Relaxed structures: Rb2TcCl6

In Rb2TcCl6, one Cl atom in 24 was replaced by S, Se or Br. All runs used one cell of 36 atoms, in which the atoms and the lattice relaxed.

Rb2TcCl6 (Fm-3m), relaxed in vdW-DF2 (VASP):
{"group": "Fm-3m", "cell": {"a": 10.031}, "sites": [["Cl", "24e", 0, 0, 0.2407], ["Rb", "8c", 0.25, 0.25, 0.25], ["Tc", "4a", 0, 0, 0]]}

S substituting for Cl in Rb2TcCl6 (Fm-3m), 1 in 24, relaxed in r2SCAN (our DFT code):
{"group": "P4mm", "cell": {"a": 9.994, "c": 9.767}, "sites": [["Cl", "1a", 0, 0, 0.25], ["Cl", "1a", 0, 0, 0.7692], ["Cl", "1b", 0.5, 0.5, 0.2185], ["Cl", "2c", 0, 0.5, 0.2653], ["Cl", "2c", 0, 0.5, 0.7457], ["Cl", "4e", 0, 0.2353, 0.0095], ["Cl", "4e", 0, 0.265, 0.5043], ["Cl", "4f", 0.2363, 0.5, 0.5067], ["Cl", "4f", 0.265, 0.5, 0.9838], ["Rb", "4d", 0.2409, 0.2409, 0.7539], ["Rb", "4d", 0.2593, 0.2593, 0.2484], ["S", "1b", 0.5, 0.5, 0.738], ["Tc", "1a", 0, 0, 0.0124], ["Tc", "1b", 0.5, 0.5, 0.9504], ["Tc", "2c", 0, 0.5, 0.5066]]}

S substituting for Cl in Rb2TcCl6 (Fm-3m), 1 in 24, relaxed in PBEsol (our DFT code):
{"group": "P4mm", "cell": {"a": 9.835, "c": 9.666}, "sites": [["Cl", "1a", 0, 0, 0.2507], ["Cl", "1a", 0, 0, 0.7684], ["Cl", "1b", 0.5, 0.5, 0.2155], ["Cl", "2c", 0, 0.5, 0.2662], ["Cl", "2c", 0, 0.5, 0.7486], ["Cl", "4e", 0, 0.2373, 0.0093], ["Cl", "4e", 0, 0.263, 0.506], ["Cl", "4f", 0.2381, 0.5, 0.5075], ["Cl", "4f", 0.2635, 0.5, 0.9808], ["Rb", "4d", 0.2412, 0.2412, 0.7536], ["Rb", "4d", 0.2588, 0.2588, 0.249], ["S", "1b", 0.5, 0.5, 0.7323], ["Tc", "1a", 0, 0, 0.0117], ["Tc", "1b", 0.5, 0.5, 0.9489], ["Tc", "2c", 0, 0.5, 0.5091]]}

S substituting for Cl in Rb2TcCl6 (Fm-3m), 1 in 24, relaxed in vdW-DF2 (VASP):
{"group": "P4mm", "cell": {"a": 10.134, "c": 9.853}, "sites": [["Cl", "1a", 0, 0, 0.2554], ["Cl", "1a", 0, 0, 0.7661], ["Cl", "1b", 0.5, 0.5, 0.2242], ["Cl", "2c", 0, 0.5, 0.2597], ["Cl", "2c", 0, 0.5, 0.7484], ["Cl", "4e", 0, 0.2386, 0.0106], ["Cl", "4e", 0, 0.2617, 0.5027], ["Cl", "4f", 0.2397, 0.5, 0.5056], ["Cl", "4f", 0.2616, 0.5, 0.9849], ["Rb", "4d", 0.2397, 0.2397, 0.7534], ["Rb", "4d", 0.2594, 0.2594, 0.2488], ["S", "1b", 0.5, 0.5, 0.7374], ["Tc", "1a", 0, 0, 0.0143], ["Tc", "1b", 0.5, 0.5, 0.952], ["Tc", "2c", 0, 0.5, 0.505]]}

S substituting for Cl in Rb2TcCl6 (Fm-3m), 1 in 24, relaxed in r2SCAN+SOC (our DFT code):
{"group": "P4mm", "cell": {"a": 10.008, "c": 9.769}, "sites": [["Cl", "1a", 0, 0, 0.2497], ["Cl", "1a", 0, 0, 0.7689], ["Cl", "1b", 0.5, 0.5, 0.2186], ["Cl", "2c", 0, 0.5, 0.2653], ["Cl", "2c", 0, 0.5, 0.7457], ["Cl", "4e", 0, 0.2351, 0.0092], ["Cl", "4e", 0, 0.2652, 0.5042], ["Cl", "4f", 0.2361, 0.5, 0.5068], ["Cl", "4f", 0.2653, 0.5, 0.984], ["Rb", "4d", 0.2408, 0.2408, 0.754], ["Rb", "4d", 0.2593, 0.2593, 0.2485], ["S", "1b", 0.5, 0.5, 0.7383], ["Tc", "1a", 0, 0, 0.012], ["Tc", "1b", 0.5, 0.5, 0.9506], ["Tc", "2c", 0, 0.5, 0.5066]]}

Se substituting for Cl in Rb2TcCl6 (Fm-3m), 1 in 24, relaxed in r2SCAN (our DFT code):
{"group": "P4mm", "cell": {"a": 10.018, "c": 9.757}, "sites": [["Cl", "1a", 0, 0, 0.2517], ["Cl", "1a", 0, 0, 0.7703], ["Cl", "1b", 0.5, 0.5, 0.2184], ["Cl", "2c", 0, 0.5, 0.2652], ["Cl", "2c", 0, 0.5, 0.7461], ["Cl", "4e", 0, 0.2349, 0.0109], ["Cl", "4e", 0, 0.2655, 0.5048], ["Cl", "4f", 0.2357, 0.5, 0.5055], ["Cl", "4f", 0.2653, 0.5, 0.9835], ["Rb", "4d", 0.2391, 0.2391, 0.7553], ["Rb", "4d", 0.2594, 0.2594, 0.2482], ["Se", "1b", 0.5, 0.5, 0.7249], ["Tc", "1a", 0, 0, 0.0141], ["Tc", "1b", 0.5, 0.5, 0.9517], ["Tc", "2c", 0, 0.5, 0.5069]]}

Se substituting for Cl in Rb2TcCl6 (Fm-3m), 1 in 24, relaxed in PBEsol (our DFT code):
{"group": "P4mm", "cell": {"a": 9.863, "c": 9.648}, "sites": [["Cl", "1a", 0, 0, 0.253], ["Cl", "1a", 0, 0, 0.7697], ["Cl", "1b", 0.5, 0.5, 0.2147], ["Cl", "2c", 0, 0.5, 0.266], ["Cl", "2c", 0, 0.5, 0.7494], ["Cl", "4e", 0, 0.2368, 0.011], ["Cl", "4e", 0, 0.2635, 0.5067], ["Cl", "4f", 0.2373, 0.5, 0.5066], ["Cl", "4f", 0.2638, 0.5, 0.9797], ["Rb", "4d", 0.2391, 0.2391, 0.7554], ["Rb", "4d", 0.259, 0.259, 0.2486], ["Se", "1b", 0.5, 0.5, 0.7177], ["Tc", "1a", 0, 0, 0.0139], ["Tc", "1b", 0.5, 0.5, 0.949], ["Tc", "2c", 0, 0.5, 0.5096]]}

Se substituting for Cl in Rb2TcCl6 (Fm-3m), 1 in 24, relaxed in vdW-DF2 (VASP):
{"group": "P4mm", "cell": {"a": 10.171, "c": 9.837}, "sites": [["Cl", "1a", 0, 0, 0.2575], ["Cl", "1a", 0, 0, 0.7672], ["Cl", "1b", 0.5, 0.5, 0.2249], ["Cl", "2c", 0, 0.5, 0.2592], ["Cl", "2c", 0, 0.5, 0.7488], ["Cl", "4e", 0, 0.2379, 0.0121], ["Cl", "4e", 0, 0.2624, 0.5031], ["Cl", "4f", 0.2387, 0.5, 0.5041], ["Cl", "4f", 0.262, 0.5, 0.9847], ["Rb", "4d", 0.2372, 0.2372, 0.7551], ["Rb", "4d", 0.2594, 0.2594, 0.2486], ["Se", "1b", 0.5, 0.5, 0.7234], ["Tc", "1a", 0, 0, 0.0164], ["Tc", "1b", 0.5, 0.5, 0.9538], ["Tc", "2c", 0, 0.5, 0.505]]}

Se substituting for Cl in Rb2TcCl6 (Fm-3m), 1 in 24, relaxed in r2SCAN+SOC (our DFT code):
{"group": "P4mm", "cell": {"a": 10.032, "c": 9.759}, "sites": [["Cl", "1a", 0, 0, 0.2512], ["Cl", "1a", 0, 0, 0.7698], ["Cl", "1b", 0.5, 0.5, 0.2186], ["Cl", "2c", 0, 0.5, 0.2652], ["Cl", "2c", 0, 0.5, 0.7462], ["Cl", "4e", 0, 0.2347, 0.0104], ["Cl", "4e", 0, 0.2657, 0.5048], ["Cl", "4f", 0.2355, 0.5, 0.5057], ["Cl", "4f", 0.2655, 0.5, 0.9837], ["Rb", "4d", 0.2389, 0.2389, 0.7553], ["Rb", "4d", 0.2594, 0.2594, 0.2484], ["Se", "1b", 0.5, 0.5, 0.7252], ["Tc", "1a", 0, 0, 0.0136], ["Tc", "1b", 0.5, 0.5, 0.952], ["Tc", "2c", 0, 0.5, 0.5069]]}

Br substituting for Cl in Rb2TcCl6 (Fm-3m), 1 in 24, relaxed in r2SCAN (our DFT code):
{"group": "P4mm", "cell": {"a": 9.939, "c": 9.927}, "sites": [["Br", "1b", 0.5, 0.5, 0.7495], ["Cl", "1a", 0, 0, 0.239], ["Cl", "1a", 0, 0, 0.765], ["Cl", "1b", 0.5, 0.5, 0.2376], ["Cl", "2c", 0, 0.5, 0.2628], ["Cl", "2c", 0, 0.5, 0.7366], ["Cl", "4e", 0, 0.2367, 0.002], ["Cl", "4e", 0, 0.2632, 0.5], ["Cl", "4f", 0.2361, 0.5, 0.4987], ["Cl", "4f", 0.2633, 0.5, 0.0009], ["Rb", "4d", 0.2461, 0.2461, 0.7505], ["Rb", "4d", 0.2505, 0.2505, 0.25], ["Tc", "1a", 0, 0, 0.0029], ["Tc", "1b", 0.5, 0.5, 0.9997], ["Tc", "2c", 0, 0.5, 0.4997]]}

Br substituting for Cl in Rb2TcCl6 (Fm-3m), 1 in 24, relaxed in PBEsol (our DFT code):
{"group": "P4mm", "cell": {"a": 9.809, "c": 9.785}, "sites": [["Br", "1b", 0.5, 0.5, 0.7466], ["Cl", "1a", 0, 0, 0.2409], ["Cl", "1a", 0, 0, 0.7638], ["Cl", "1b", 0.5, 0.5, 0.2377], ["Cl", "2c", 0, 0.5, 0.2615], ["Cl", "2c", 0, 0.5, 0.7385], ["Cl", "4e", 0, 0.238, 0.0022], ["Cl", "4e", 0, 0.262, 0.5003], ["Cl", "4f", 0.2375, 0.5, 0.4989], ["Cl", "4f", 0.262, 0.5, 0.9998], ["Rb", "4d", 0.2461, 0.2461, 0.7509], ["Rb", "4d", 0.2507, 0.2507, 0.2501], ["Tc", "1a", 0, 0, 0.0031], ["Tc", "1b", 0.5, 0.5, 0.9982], ["Tc", "2c", 0, 0.5, 0.5001]]}

Br substituting for Cl in Rb2TcCl6 (Fm-3m), 1 in 24, relaxed in vdW-DF2 (VASP):
{"group": "P4mm", "cell": {"a": 10.068, "c": 10.047}, "sites": [["Br", "1b", 0.5, 0.5, 0.746], ["Cl", "1a", 0, 0, 0.2427], ["Cl", "1a", 0, 0, 0.7616], ["Cl", "1b", 0.5, 0.5, 0.2414], ["Cl", "2c", 0, 0.5, 0.259], ["Cl", "2c", 0, 0.5, 0.74], ["Cl", "4e", 0, 0.24, 0.0021], ["Cl", "4e", 0, 0.2598, 0.4999], ["Cl", "4f", 0.2393, 0.5, 0.4981], ["Cl", "4f", 0.2599, 0.5, 0.001], ["Rb", "4d", 0.2455, 0.2455, 0.751], ["Rb", "4d", 0.2504, 0.2504, 0.2501], ["Tc", "1a", 0, 0, 0.0032], ["Tc", "1b", 0.5, 0.5, 0.9999], ["Tc", "2c", 0, 0.5, 0.4993]]}

Br substituting for Cl in Rb2TcCl6 (Fm-3m), 1 in 24, relaxed in r2SCAN+SOC (our DFT code):
{"group": "P4mm", "cell": {"a": 9.953, "c": 9.938}, "sites": [["Br", "1b", 0.5, 0.5, 0.7502], ["Cl", "1a", 0, 0, 0.2385], ["Cl", "1a", 0, 0, 0.765], ["Cl", "1b", 0.5, 0.5, 0.2376], ["Cl", "2c", 0, 0.5, 0.2629], ["Cl", "2c", 0, 0.5, 0.7363], ["Cl", "4e", 0, 0.2364, 0.0017], ["Cl", "4e", 0, 0.2635, 0.4999], ["Cl", "4f", 0.2358, 0.5, 0.4986], ["Cl", "4f", 0.2636, 0.5, 0.0012], ["Rb", "4d", 0.2461, 0.2461, 0.7506], ["Rb", "4d", 0.2504, 0.2504, 0.2502], ["Tc", "1a", 0, 0, 0.0025], ["Tc", "1b", 0.5, 0.5, 0.0001], ["Tc", "2c", 0, 0.5, 0.4995]]}
